Crystal record: Be12Cr (I4/mmm)

This crystal was built from Be12V (I4/mmm) by replacing V by Cr.

Method
We optimised the atoms and lattice with plane-wave PBEsol in GPAW, keeping the symmetry. We then ran r2SCAN+rVV10 (VASP) on the result. For comparison we relaxed it with the machine-learned potential SevenNet-0.

Computing times, on virtual CPUs of a shared server
Method | k-points | One run
PBEsol (GPAW) | 9×9×9 | 3.2 min on 8 CPUs
r2SCAN+rVV10 (VASP) | 9×9×9 | not given
SevenNet-0 | n/a | under 1 s on 1 CPU
One run is the wall time to compute the 13-atom cell from scratch, at fixed geometry with those k-points, plus any analysis of its bands, orbitals and charges, which differs between methods.

The density of states is a broadened average over interpolated bands, and can be 20% or more from the value at the Fermi level itself. The spins were started parallel, and another order may lie lower.

Structure
The crystal is tetragonal (I4/mmm). Its primitive cell in extended XYZ format, in Å:
13
Lattice="3.6005 3.6005 2.0576 -3.6005 -3.6005 2.0576 3.6005 -3.6005 -2.0576" pbc="T T T"
Be 2.082 -3.6 0
Be 0 -4.696 0
Be 2.504 0 0
Be 4.696 0 0
Be 3.6 -2.082 0
Be -1.8 -1.8 1.029
Be 1.518 0 2.058
Be 0 -2.504 0
Be 0 -1.518 2.058
Be 1.8 -1.8 1.029
Be 1.8 -1.8 -1.029
Be 1.8 1.8 1.029
Cr 0 0 0

Properties
Property | Method and value
Formation energy (eV/atom) | SevenNet-0 gives −0.076
Spin moment per atom (μB) | PBEsol gives 0.11, r2SCAN+rVV10 gives 0.15
Volume per atom (Å³) | PBEsol gives 8.21, SevenNet-0 gives 8.19
Bulk modulus (GPa) | SevenNet-0 gives 164
Density of states within 0.4 eV of E_F (states/eV per atom) | PBEsol gives 0.22, r2SCAN+rVV10 gives 0.16

It has no band gap in PBEsol, and the states at the Fermi level are mainly Cr d and Be p.

Stability
At 0 K, SevenNet-0 finds no imaginary vibration at the zone centre.